Crystal record: TaPd6Sb (P4/mmm)

TaPd6Sb was built from ZrPd6Sb (P4/mmm) by replacing Zr by Ta.

The geometry is from r2SCAN (our DFT code, 500 eV cutoff) under symmetry constraints. Single-point runs followed with the hybrid HSE06 (our DFT code). Values from PBEsol (our DFT code) follow a separate relaxation.

Computing times, on virtual CPUs of a shared AMD EPYC server
Method | k-points | One run
r2SCAN (our DFT code) | 7×7×10 | 69 s on 1 CPU
PBEsol (our DFT code) | 7×7×10 | 48 s on 1 CPU
TASK (VASP) | 7×7×10 | not given
r2SCAN+SOC (our DFT code) | 7×7×10 | 73 s on 2 CPUs
HSE06 (our DFT code) | 6×6×8 | 1.9 min on 6 CPUs
One run is the wall time to compute the 8-atom cell from scratch, at fixed geometry with those k-points, plus any analysis of its bands, orbitals and charges, which differs between methods.

The resistivity is only the part that phonons cause in a perfect, ordered crystal, by the Boltzmann equation with harmonic phonons and no thermal expansion. In tests, half of 74 compounds measured 1.1 to 2 times r2SCAN's value, or 1.2 to 2.1 times PBEsol's, in part from their defects. A quarter measured more, carbides often several times as much, and a few about a third less than was computed. Spin-orbit coupling is left out, and can matter with Ta: in tests with Ta, W, Re, Ir and Pt, leaving it out put the resistivity 4 to 36% low. The mean over directions is the inverse of the mean conductivity, and is near a polycrystal's value. HSE06 tends to make a metal's bands too wide and its moments too large, so a GGA is often nearer to measurement. The density of states is a broadened average over interpolated bands, and can be 20% or more from the value at the Fermi level itself.

The crystal is tetragonal (P4/mmm). Its primitive cell in fractional coordinates:
a, b, c = 5.681, 5.681, 3.907 Å; α, β, γ = 90°, 90°, 90°
Ta 0 0 0
Pd 0 0.5 0
Pd 0.5 0 0
Pd 0.2401 0.2401 0.5
Pd 0.7599 0.7599 0.5
Pd 0.7599 0.2401 0.5
Pd 0.2401 0.7599 0.5
Sb 0.5 0.5 0

Property | r2SCAN | HSE06 | PBEsol
Formation energy (eV/atom) | −0.404 | n/a | −0.435
Volume per atom (Å³) | 15.76 | n/a | 15.44
Resistivity from phonons at 300 K (mean over directions), in μΩ cm | 35.2 | n/a | 34.9
Bulk modulus (GPa) | n/a | n/a | 198
Density of states at E_F (states/eV per atom) | 0.44 | 0.32 | 0.51
Shear modulus (GPa) | n/a | n/a | 73

It has no band gap in r2SCAN. It has none in HSE06 either.

At 0 K, r2SCAN finds no imaginary vibration in a supercell of 96 atoms.